Relaxed structures: RuRhGa2

Films of RuRhGa2 with (110) faces were cut to different thicknesses. Each has the bulk's composition, and bare surfaces. The in-plane lattice was held at the bulk's, and all atoms relaxed.

The (110) surface of RuRhGa2 (Fm-3m), 4.2 Å film, relaxed in PBEsol (VASP):
8
Lattice="4.2259 0 0 0 5.9764 0 0 0 15.1135" pbc="T T F"
Ga 0 1.462 6.398
Ga 0 4.514 6.398
Ru 2.113 0 6.641
Rh 2.113 2.988 6.552
Ru 0 2.988 8.473
Rh 0 0 8.561
Ga 2.113 1.526 8.715
Ga 2.113 4.45 8.715

The (110) surface of RuRhGa2 (Fm-3m), 6.3 Å film, relaxed in PBEsol (VASP):
12
Lattice="4.2259 0 0 0 5.9764 0 0 0 17.227" pbc="T T F"
Ga 0 1.49 6.425
Ga 0 4.487 6.425
Ru 2.113 0 6.587
Rh 2.113 2.988 6.594
Rh 0 0 8.614
Ga 2.113 1.485 8.614
Ru 0 2.988 8.614
Ga 2.113 4.491 8.614
Ru 2.113 0 10.641
Rh 2.113 2.988 10.633
Ga 0 1.49 10.802
Ga 0 4.487 10.802

The (110) surface of RuRhGa2 (Fm-3m), 8.5 Å film, relaxed in PBEsol (VASP):
16
Lattice="4.2259 0 0 0 5.9764 0 0 0 19.3406" pbc="T T F"
Ga 0 1.479 6.411
Ga 0 4.497 6.411
Ru 2.113 0 6.581
Rh 2.113 2.988 6.585
Ga 2.113 1.483 8.615
Ru 0 2.988 8.623
Ga 2.113 4.493 8.615
Rh 0 0 8.662
Ru 2.113 0 10.717
Ga 0 1.505 10.726
Rh 2.113 2.988 10.679
Ga 0 4.471 10.726
Rh 0 0 12.755
Ru 0 2.988 12.76
Ga 2.113 1.509 12.93
Ga 2.113 4.468 12.93

The (110) surface of RuRhGa2 (Fm-3m), 10.6 Å film, relaxed in PBEsol (VASP):
20
Lattice="4.2259 0 0 0 5.9764 0 0 0 21.4541" pbc="T T F"
Ga 0 1.48 6.418
Ga 0 4.496 6.418
Ru 2.113 0 6.578
Rh 2.113 2.988 6.582
Ga 2.113 1.489 8.61
Ru 0 2.988 8.635
Ga 2.113 4.487 8.61
Rh 0 0 8.659
Ru 2.113 0 10.727
Ga 0 1.503 10.727
Rh 2.113 2.988 10.727
Ga 0 4.473 10.727
Rh 0 0 12.795
Ga 2.113 1.489 12.844
Ru 0 2.988 12.819
Ga 2.113 4.487 12.844
Ru 2.113 0 14.876
Rh 2.113 2.988 14.872
Ga 0 1.48 15.036
Ga 0 4.496 15.036
